Orthorhombic MgPdZn from first principles

This crystal was built from MgIrZn (Amm2) by replacing Ir by Pd.

Method
Structure relaxed by r2SCAN in our DFT code. Relaxed separately: PBEsol (our DFT code).

Computing times, on virtual CPUs of a shared Intel Xeon server
Method | k-points | One run
r2SCAN (our DFT code) | 12×9×12 | 2.5 min on 2 CPUs
PBEsol (our DFT code) | 12×9×12 | 5.9 min on 1 CPU
OFR2 (VASP) | 12×9×12 | not given
HSE06 (our DFT code) | 10×7×10 | 8.4 min on 8 CPUs
HISS (our DFT code) | 10×7×10 | 5.6 min on 8 CPUs
One run is the wall time to compute the 6-atom cell from scratch, at fixed geometry with those k-points, plus any analysis of its bands, orbitals and charges, which differs between methods.

The cell's proportions changed by 24% as it relaxed. The plasma energy is the unscreened one, from the bands' slopes on the Fermi surface, which was sampled on a fine grid of its own, and not on the k-mesh. It is not the plasmon's energy, which is shifted by transitions between bands. Among metals that have been measured, Drude fits to optical data mostly come within 10% of such values for simple and noble metals. They are up to about 40% lower for transition metals and their compounds, and lower still for strongly correlated ones. The mean over directions is a root mean square. The resistivity is only the part that phonons cause in a perfect, ordered crystal, by the Boltzmann equation with harmonic phonons and no thermal expansion. In tests, half of 74 compounds measured 1.1 to 2 times r2SCAN's value, or 1.2 to 2.1 times PBEsol's, in part from their defects. A quarter measured more, carbides often several times as much, and a few about a third less than was computed. The mean over directions is the inverse of the mean conductivity, and is near a polycrystal's value.

Structure
The crystal is orthorhombic, Amm2 (No. 38), with a = 4.154 Å, b = 3.504 Å, c = 12.621 Å. Its sites are Mg 2a (0, 0, 0.9896), 2b (1/2, 0, 0.8083); Zn 2a (0, 0, 0.3159), 2b (1/2, 0, 0.1348); Pd 2a (0, 0, 0.6580), 2b (1/2, 0, 0.4754).

Properties
Formation energy (eV/atom): r2SCAN gives −0.502, PBEsol gives −0.489
Volume per atom (Å³): r2SCAN gives 15.31, PBEsol gives 15.10
Resistivity from phonons at 300 K (mean over directions), in μΩ cm: r2SCAN gives 8.36, PBEsol gives 8.01
Drude plasma energy (mean over directions), in eV: r2SCAN gives 6.14, PBEsol gives 6.07

It has no band gap in r2SCAN. It has none in HSE06 or HISS either.

Stability
At 0 K, r2SCAN finds no imaginary vibration in a supercell of 288 atoms.